Monoclinic Co2PdNi6 from first principles

The starting structure is a calculated one from the Alexandria database (agm005659158).

Method
We optimised the atoms and lattice with plane-wave r2SCAN in our DFT code, keeping the symmetry. For comparison we relaxed it with PBEsol (our DFT code) and the machine-learned potential MACE-MPA-0.

Computing times, on virtual CPUs of a shared AMD EPYC server
Method | k-points | One run
r2SCAN (our DFT code) | 10×10×5 | 2.5 min on 2 CPUs
r2SCAN (VASP) | 10×10×5 | not given
PBEsol (our DFT code) | 10×10×5 | 76 s on 2 CPUs
MS-B86bl (VASP) | 10×10×5 | not given
r2SCAN+rVV10 (our DFT code) | 10×10×5 | 75 s on 2 CPUs
HSE06 (our DFT code) | 10×10×5 | 11 min on 16 CPUs
MACE-MPA-0 | n/a | under 1 s on 1 CPU
PBEsol+DMFT (w2dynamics) | 10×10×6 | not given
One run is the wall time to compute the 9-atom cell from scratch, at fixed geometry with those k-points, plus any analysis of its bands, orbitals and charges, which differs between methods. DMFT's k-points and times are for primitive cells, which can have fewer atoms, and one run covers its bands and all the iterations of its loop.

r2SCAN tends to overstate a metal's moments. The density of states is a broadened average over interpolated bands, and can be 20% or more from the value at the Fermi level itself. Bulk Co2PdNi6 was computed with parallel spins. At its relaxed geometry under PBEsol, the lower of two antiparallel starts ends about 30 meV per magnetic atom higher, and no other order was tried.

Structure
The crystal is monoclinic (C2/m). Its primitive cell in POSCAR format:
Co2PdNi6
1.0
3.966 -1.7597 0.0077
3.966 1.7597 0.0077
-2.3582 0 7.1587
Co Ni Pd
2 6 1
Direct
0.324 0.324 0.7666
0.676 0.676 0.2334
0.0011 0.0011 0.3388
0.9989 0.9989 0.6612
0.3326 0.3326 0.4476
0.6674 0.6674 0.5524
0.3342 0.3342 0.1199
0.6658 0.6658 0.8801
0 0 0

Properties
Formation energy (eV/atom): r2SCAN gives 0.024, PBEsol gives 0.024, MACE-MPA-0 gives 0.024
Spin moment per atom (μB): r2SCAN gives 0.94, PBEsol gives 0.85
Volume per atom (Å³): r2SCAN gives 11.11, PBEsol gives 10.92, MACE-MPA-0 gives 11.52
Bulk modulus (GPa): MACE-MPA-0 gives 208
Density of states at E_F (states/eV per atom): r2SCAN gives 1.01, PBEsol gives 1.23

It has no band gap in r2SCAN, and the states at the Fermi level are mainly Ni d and Co d. Dynamical mean-field theory (PBEsol+DMFT in w2dynamics; U = 7.3 eV and J = 0.88 eV on Co d; U = 8.5 eV and J = 0.93 eV on Ni d; U = 5.1 eV and J = 0.7 eV on Pd d) describes the paramagnet at 600 K. Such results depend on U and J. The paramagnet is a metal whose quasiparticles are damped, so its mass enhancement is rough. It has a mass enhancement of 3.3 and unscreened d moments of up to 1.5 μB.

Stability
At 0 K, MACE-MPA-0 finds no imaginary vibration in a supercell of 36 atoms. In r2SCAN it is unstable against its elements.